Computed properties of TaRh2Ni (I4/mmm)

The starting structure is a calculated one from the Alexandria database (agm003165698).

Structure relaxed by r2SCAN in the program VASP. Relaxed separately: PBEsol (VASP) and the machine-learned potential MACE-MPA-0.

Computing times, on virtual CPUs of a shared Intel Xeon server
Method | k-points | One run
r2SCAN (VASP) | 13×13×13 | not given
r2SCAN (GPAW) | 13×13×13 | 7.5 min on 8 CPUs
PBEsol (VASP) | 13×13×13 | not given
mBEEF (VASP) | 13×13×13 | not given
r2SCAN (VASP, second run) | 13×13×13 | not given
MACE-MPA-0 | n/a | under 1 s on 1 CPU
One run is the wall time to compute the 4-atom cell from scratch, at fixed geometry with those k-points, plus any analysis of its bands, orbitals and charges, which differs between methods.

The properties listed below are for a state with no moment on Ni. The Fermi velocity is from interpolated bands, which at times puts it 10 to 20% too low. The density of states is a broadened average over interpolated bands, and can be 20% or more from the value at the Fermi level itself.

Formation energy (eV/atom): r2SCAN gives −0.451, PBEsol gives −0.443, MACE-MPA-0 gives −0.459
Volume per atom (Å³): r2SCAN gives 13.89, PBEsol gives 13.66, MACE-MPA-0 gives 14.20
Bulk modulus (GPa): MACE-MPA-0 gives 225
Density of states at E_F (states/eV per atom): r2SCAN gives 1.00, PBEsol gives 1.02
Highest phonon at Γ (cm⁻¹): PBEsol gives 213, MACE-MPA-0 gives 194
Mean Fermi velocity (10⁵ m/s): r2SCAN gives 3.1, PBEsol gives 3.1

It has no band gap in r2SCAN, and the states at the Fermi level are mainly Rh d and Ni d.

At 0 K, PBEsol finds no imaginary vibration at the zone centre.

The crystal is tetragonal (I4/mmm). Its primitive cell in JSON:
{"lattice_angstrom": [[-1.9526, 1.9526, 3.6433], [1.9526, -1.9526, 3.6433], [1.9526, 1.9526, -3.6433]], "species": ["Ni", "Rh", "Rh", "Ta"], "fractional": [[0.5, 0.5, 0.0], [0.75, 0.25, 0.5], [0.25, 0.75, 0.5], [0.0, 0.0, 0.0]]}